Relaxed structures: AgAlSSe

In AgAlSSe, one Al atom in 8 was replaced by Zn, Hg or Pb. All runs used one cell of 32 atoms, in which the atoms and the lattice relaxed.

Zn substituting for Al in AgAlSSe (I212121), 1 in 8, spin-polarized, relaxed in r2SCAN:
32
Lattice="5.7269 -5.9097 0 5.7677 5.9497 0 -5.7473 -0.02 10.7172" pbc="T T T"
S 4.302 -3.24 0.005
S 7.182 0.315 0.005
Ag 5.763 4.467 1.054
Ag 5.742 -1.462 1.255
Zn 2.879 1.492 1.262
Al 8.626 1.512 1.293
Se 1.595 -2.951 2.672
Se 4.158 0.022 2.735
Se 9.89 0.026 2.672
Se 1.599 2.963 2.735
Al 2.892 -1.483 4.055
Al 2.865 4.468 4.055
Ag -0.005 1.479 4.217
Ag 5.763 1.506 4.217
S 1.426 -0.316 5.348
S 4.331 3.301 5.348
S 4.292 -2.668 5.395
S 7.192 -0.257 5.395
Ag 2.879 1.492 6.418
Ag 2.858 -4.437 6.548
Al -0.005 -1.482 6.665
Al 5.742 -1.462 6.661
Se 4.453 0.035 8.001
Se 1.305 2.95 8.001
Se 1.246 -2.959 8.066
Se -1.256 -0.006 8.066
Al -0.028 -4.476 9.415
Al 0.018 1.512 9.415
Ag -2.901 -1.498 9.571
Ag 2.891 -1.467 9.571
S -4.341 0.247 10.68
S -1.396 2.698 10.68

Zn substituting for Al in AgAlSSe (I212121), 1 in 8, spin-polarized, relaxed in PBEsol:
32
Lattice="5.6533 -5.8052 0 5.6879 5.839 0 -5.6706 -0.0169 10.7847" pbc="T T T"
S 4.253 -3.139 0.012
S 7.08 0.261 0.012
Ag 5.684 4.383 1.063
Ag 5.666 -1.439 1.254
Zn 2.84 1.464 1.277
Al 8.51 1.481 1.306
Se 1.527 -2.896 2.686
Se 4.14 0.031 2.74
Se 9.805 0.019 2.686
Se 1.539 2.897 2.74
Al 2.856 -1.453 4.071
Al 2.824 4.381 4.071
Ag -0.013 1.458 4.245
Ag 5.692 1.47 4.245
S 4.23 -2.661 5.428
S 1.407 -0.265 5.377
S 7.102 -0.216 5.428
S 4.272 3.193 5.377
Ag 2.84 1.464 6.466
Ag 2.822 -4.358 6.598
Al -0.004 -1.456 6.705
Al 5.666 -1.439 6.703
Se 1.276 -2.899 8.12
Se -1.284 -0.012 8.12
Se 4.359 0.04 8.054
Se 1.32 2.888 8.054
Al -0.016 -4.394 9.482
Al 0.007 1.483 9.482
Ag -2.864 -1.488 9.624
Ag 2.855 -1.423 9.624
S -4.265 0.209 10.751
S -1.397 2.685 10.751

Hg substituting for Al in AgAlSSe (I212121), 1 in 8, spin-polarized, relaxed in r2SCAN:
32
Lattice="5.746 -5.9262 0 5.7816 5.9612 0 -5.7638 -0.0175 10.8491" pbc="T T T"
S 4.327 -3.274 0.011
S 7.191 0.337 0.011
Ag 5.759 -1.468 1.229
Ag 5.777 4.475 1.175
Hg 2.886 1.495 1.279
Al 8.65 1.512 1.313
Se 1.624 -2.958 2.718
Se 9.895 0.021 2.718
Se 4.278 -0.064 2.883
Se 1.494 3.054 2.883
Al 2.916 -1.531 4.154
Al 2.857 4.52 4.154
Ag -0.05 1.45 4.314
Ag 5.823 1.54 4.314
S 1.427 -0.342 5.403
S 4.346 3.331 5.403
S 4.297 -2.703 5.522
S 7.222 -0.234 5.522
Ag 2.886 1.495 6.406
Ag 2.869 -4.449 6.714
Al -0.004 -1.486 6.747
Al 5.759 -1.468 6.755
Se 4.426 0.046 8.039
Se 1.346 2.943 8.039
Se 1.212 -2.972 8.17
Se -1.22 0 8.17
Al -0.071 -4.514 9.493
Al 0.062 1.543 9.493
Ag -2.851 -1.556 9.61
Ag 2.842 -1.416 9.61
S -4.432 0.119 10.666
S -1.323 2.835 10.666

Hg substituting for Al in AgAlSSe (I212121), 1 in 8, spin-polarized, relaxed in PBEsol:
32
Lattice="5.6566 -5.809 0 5.6897 5.8414 0 -5.6731 -0.0162 10.9565" pbc="T T T"
S 4.271 -3.163 0.023
S 7.067 0.282 0.023
Ag 5.686 4.385 1.164
Ag 5.669 -1.44 1.257
Hg 2.841 1.464 1.303
Al 8.514 1.481 1.328
Se 1.554 -2.886 2.734
Se 9.784 0.005 2.734
Se 4.25 -0.043 2.907
Se 1.431 2.972 2.907
Al 2.866 -1.487 4.19
Al 2.816 4.416 4.19
Ag -0.082 1.422 4.352
Ag 5.764 1.507 4.352
S 1.394 -0.281 5.45
S 4.288 3.21 5.45
S 4.22 -2.681 5.575
S 7.118 -0.199 5.575
Ag 2.841 1.464 6.488
Ag 2.824 -4.361 6.776
Al -0.004 -1.456 6.815
Al 5.669 -1.44 6.828
Se 4.332 0.06 8.124
Se 1.35 2.869 8.124
Se 1.243 -2.906 8.253
Se -1.251 -0.007 8.253
Al -0.052 -4.42 9.602
Al 0.043 1.508 9.602
Ag -2.802 -1.556 9.683
Ag 2.793 -1.357 9.683
S -4.328 0.079 10.78
S -1.336 2.817 10.78

Hg substituting for Al in AgAlSSe (I212121), 1 in 8, spin-polarized, relaxed in HSE06:
32
Lattice="5.7719 -5.9183 0 5.7915 5.9375 0 -5.7817 -0.0096 10.9417" pbc="T T T"
S 4.343 -3.272 0.011
S 7.216 0.328 0.011
Ag 5.789 4.456 1.181
Ag 5.779 -1.472 1.275
Hg 2.893 1.487 1.307
Al 8.675 1.496 1.316
Se 1.649 -2.941 2.729
Se 9.91 -0.004 2.729
Se 4.274 -0.065 2.914
Se 1.513 3.039 2.914
Al 2.924 -1.531 4.207
Al 2.863 4.504 4.207
Ag -0.07 1.434 4.315
Ag 5.856 1.539 4.315
S 1.433 -0.341 5.451
S 4.353 3.315 5.451
S 4.312 -2.701 5.566
S 7.246 -0.243 5.566
Ag 2.893 1.487 6.523
Ag 2.884 -4.441 6.818
Al -0.002 -1.482 6.79
Al 5.779 -1.472 6.797
Se 4.465 0.036 8.112
Se 1.322 2.938 8.112
Se 1.2 -2.964 8.238
Se -1.205 0 8.238
Al -0.072 -4.497 9.586
Ag -2.857 -1.545 9.642
Ag 2.852 -1.419 9.642
Al 0.067 1.533 9.586
S -4.436 0.134 10.758
S -1.341 2.82 10.758

Pb substituting for Al in AgAlSSe (I212121), 1 in 8, relaxed in r2SCAN:
32
Lattice="5.7566 -5.9838 0 5.7733 6.0005 0 -5.765 -0.0083 10.8931" pbc="T T T"
Ag 5.763 -1.49 0.915
Ag 5.771 4.502 1.247
Al 8.65 1.511 1.35
Pb 2.885 1.502 1.413
Se 1.616 -3.017 2.762
Se 9.91 0.038 2.762
Se 7.129 -2.704 2.917
Se 4.397 -0.275 2.917
Al 2.937 -1.632 4.216
Al 2.833 4.637 4.216
Ag 0.043 1.479 4.333
Ag 5.726 1.526 4.333
S 1.455 -0.38 5.415
S 4.314 3.385 5.415
S 4.317 -2.783 5.591
S 7.209 -0.196 5.591
Ag 2.885 1.502 6.406
Ag 2.876 -4.49 6.832
Al -0.002 -1.498 6.76
Al 5.763 -1.49 6.787
Se 4.391 0.01 8.052
Se 1.378 2.995 8.052
Se 1.173 -3.004 8.206
Se -1.177 0.007 8.206
Al -0.117 -4.573 9.491
Al 0.113 1.577 9.491
Ag -2.814 -1.535 9.65
Ag 2.81 -1.461 9.65
S -4.485 0.103 10.675
S -1.276 2.885 10.675
S -1.463 -3.356 10.876
S 1.458 0.36 10.876

Pb substituting for Al in AgAlSSe (I212121), 1 in 8, relaxed in PBEsol:
32
Lattice="5.6608 -5.8679 0 5.6847 5.8915 0 -5.6727 -0.0118 10.9763" pbc="T T T"
Ag 5.67 -1.458 0.875
Ag 5.682 4.422 1.25
Al 8.512 1.488 1.369
Pb 2.839 1.476 1.466
Se 1.536 -2.96 2.786
Se 9.803 0.044 2.786
Se 6.948 -2.615 2.921
Se 4.391 -0.301 2.921
Al 2.894 -1.605 4.241
Al 2.785 4.557 4.241
Ag 0.057 1.465 4.351
Ag 5.621 1.487 4.351
S 1.432 -0.326 5.447
S 4.247 3.277 5.447
S 4.248 -2.778 5.632
S 7.091 -0.138 5.632
Ag 2.839 1.476 6.473
Al -0.003 -1.47 6.807
Al 5.67 -1.458 6.837
Ag 2.827 -4.404 6.881
Se 4.281 0.01 8.121
Se 1.397 2.942 8.121
Se 1.197 -2.94 8.274
Se -1.203 0 8.274
Al -0.106 -4.493 9.566
Al 0.1 1.554 9.566
Ag -2.778 -1.506 9.733
Ag 2.772 -1.434 9.733
S -4.394 0.071 10.784
S -1.272 2.858 10.784
S -1.448 -3.26 10.95
S 1.442 0.32 10.95

Pb substituting for Al in AgAlSSe (I212121), 1 in 8, relaxed in HSE06:
32
Lattice="5.7959 -5.9813 0 5.8061 5.9917 0 -5.801 -0.0052 10.9324" pbc="T T T"
Ag 5.8 -1.491 0.972
Ag 5.805 4.495 1.242
Al 8.703 1.504 1.335
Pb 2.902 1.499 1.445
Se 1.656 -2.995 2.752
Se 9.943 0.012 2.752
Se 7.176 -2.718 2.94
Se 4.423 -0.265 2.94
Al 2.956 -1.62 4.241
Al 2.848 4.618 4.241
Ag -0.018 1.458 4.304
Ag 5.821 1.54 4.304
S 1.462 -0.371 5.431
S 4.342 3.369 5.431
S 4.337 -2.774 5.611
S 7.262 -0.209 5.611
Ag 2.902 1.499 6.51
Al -0.001 -1.497 6.766
Al 5.8 -1.491 6.797
Ag 2.897 -4.487 6.892
Se 4.457 0.012 8.09
Se 1.347 2.987 8.09
Se 1.175 -2.991 8.229
Se -1.177 -0.002 8.229
Al -0.103 -4.552 9.54
Al 0.1 1.559 9.54
Ag -2.86 -1.529 9.637
Ag 2.857 -1.465 9.637
S -4.497 0.139 10.729
S -1.301 2.849 10.729
S -1.474 -3.343 10.908
S 1.472 0.349 10.908
